Relaxed structures: Ti2CN

The amount of Pb in Ti2CN was varied, by putting it in place of one Ti atom (next to 6 C) in cells of 32 and 8 atoms. In each cell the atoms and the lattice relaxed.

Ti2CN (R-3m), relaxed in PBEsol (VASP):
{"group": "R-3m", "cell": {"a": 3.007, "c": 29.456}, "sites": [["C", "6c", 0, 0, 0.3759], ["N", "6c", 0, 0, 0.1261], ["Ti", "3a", 0, 0, 0], ["Ti", "3b", 0, 0, 0.5], ["Ti", "6c", 0, 0, 0.25]]}

Pb substituting for Ti (next to 6 C) in Ti2CN (R-3m), 6.25% Pb, relaxed in PBEsol (VASP):
{"group": "R-3m", "cell": {"a": 6.068, "c": 29.835}, "sites": [["C", "6c", 0, 0, 0.124], ["C", "18h", 0.0151, 0.5075, 0.8789], ["N", "6c", 0, 0, 0.3735], ["N", "18h", 0.0009, 0.5005, 0.6267], ["Pb", "3b", 0, 0, 0.5], ["Ti", "3a", 0, 0, 0], ["Ti", "6c", 0, 0, 0.2526], ["Ti", "9d", 0, 0.5, 0.5], ["Ti", "9e", 0, 0.5, 0], ["Ti", "18h", 0.0037, 0.5018, 0.7485]]}

Pb substituting for Ti (next to 6 C) in Ti2CN (R-3m), 6.25% Pb, relaxed in r2SCAN (VASP):
{"group": "R-3m", "cell": {"a": 6.119, "c": 30.095}, "sites": [["C", "6c", 0, 0, 0.376], ["C", "18h", 0.0151, 0.5075, 0.3791], ["N", "6c", 0, 0, 0.1267], ["N", "18h", 0.001, 0.5005, 0.1268], ["Pb", "3a", 0, 0, 0], ["Ti", "3b", 0, 0, 0.5], ["Ti", "6c", 0, 0, 0.2477], ["Ti", "9d", 0, 0.5, 0.5], ["Ti", "9e", 0, 0.5, 0], ["Ti", "18h", 0.0038, 0.5019, 0.2487]]}

Pb substituting for Ti (next to 6 C) in Ti2CN (R-3m), 25% Pb, relaxed in PBEsol (VASP):
8
Lattice="3.1079 0 0 -1.554 2.6915 0 0 -1.7943 10.8404" pbc="T T T"
C 0 1.794 0.791
Pb 1.554 0.897 2.71
C 0 0 4.629
Ti 1.554 -0.897 5.646
N 1.554 0.897 6.995
Ti 0 0 8.13
N 1.554 -0.897 9.266
Ti 1.554 0.897 10.615

Pb substituting for Ti (next to 6 C) in Ti2CN (R-3m), 25% Pb, relaxed in r2SCAN (VASP):
8
Lattice="3.1331 0 0 -1.5665 2.7133 0 0 -1.8089 11.0248" pbc="T T T"
C 0 1.809 0.772
Pb 1.567 0.904 2.756
C 0 0 4.74
Ti 1.567 -0.904 5.715
N 1.567 0.904 7.145
Ti 0 0 8.269
N 1.567 -0.904 9.392
Ti 1.567 0.904 10.822
